Relaxed structures: HfZrSSe3

Sheets with different numbers of (100) layers were taken from layered HfZrSSe3, stacked as in the bulk. Indices refer to the conventional cell of the ordered crystal (Pm). Each sheet stands free in vacuum, and its atoms and in-plane lattice relaxed.

A sheet of HfZrSSe3 (Pm), 1 layer, relaxed in PBE+D3(BJ) (VASP):
6
Lattice="6.4233 0 0 0 3.7181 0 0 0 16.2071" pbc="T T F"
Se 2.158 0 6.487
S 5.334 1.859 6.682
Zr 6.413 0 8.066
Hf 3.231 1.859 8.089
Se 4.259 0 9.698
Se 1.086 1.859 9.69

A sheet of HfZrSSe3 (Pm), 2 layers, relaxed in PBE+D3(BJ) (VASP):
12
Lattice="6.4106 0 0 0 3.7109 0 0 0 22.2091" pbc="T T F"
Se 2.155 0 6.474
S 5.319 1.855 6.664
Zr 6.398 0 8.05
Hf 3.223 1.855 8.082
Se 4.254 0 9.689
Se 1.077 1.855 9.674
Se 2.132 0 12.513
S 5.293 1.855 12.683
Zr 6.372 0 14.074
Hf 3.2 1.855 14.11
Se 4.23 0 15.72
Se 1.052 1.855 15.703
